HfZr2CN2 (I4mm)

The starting structure is that of ZrN (Fm-3m), with 1/3 of the N replaced by C and 1/3 of the Zr replaced by Hf in one ordered arrangement.

How was it computed?
We optimised the atoms and lattice with plane-wave PBE in VASP, keeping the symmetry. For comparison we relaxed it with the machine-learned potential SevenNet-0.

Computing times, on virtual CPUs of a shared server
Method | k-points | One run
PBE (VASP) | 12×12×12 | 2.9 min on 1 CPU
SevenNet-0 | n/a | under 1 s on 1 CPU
One run is the wall time to compute the 6-atom cell from scratch, at fixed geometry with those k-points, plus any analysis of its bands, orbitals and charges, which differs between methods.

The density of states is a broadened average over interpolated bands, and can be 20% or more from the value at the Fermi level itself. The formation energy's elemental references include diamond-cubic C.

Where are the atoms?
The crystal is tetragonal (I4mm). Its primitive cell in POSCAR format:
HfZr2CN2
1.0
0 -3.2568 0
-3.2568 0 0
1.6284 -1.6284 -6.9541
C N Zr Hf
1 2 2 1
Direct
0.6646 0.3354 0.6707
0.9979 0.0021 0.0043
0.3375 0.6625 0.325
0.8304 0.1696 0.3392
0.1671 0.8329 0.6658
0.5025 0.4975 0.995

What is known of its stability?
At 0 K, PBE finds no imaginary vibration at the zone centre.

What does the calculation predict?
Formation energy (eV/atom): PBE gives −1.527, SevenNet-0 gives −1.502
Volume per atom (Å³): PBE gives 12.29, SevenNet-0 gives 12.37
Bulk modulus (GPa): PBE gives 246, SevenNet-0 gives 242
Density of states at E_F (states/eV per atom): PBE gives 0.26
Shear modulus (GPa): PBE gives 171, SevenNet-0 gives 117
Highest phonon at Γ (cm⁻¹): PBE gives 554, SevenNet-0 gives 573

It has no band gap in PBE, and the states at the Fermi level are mainly Zr d and Hf d.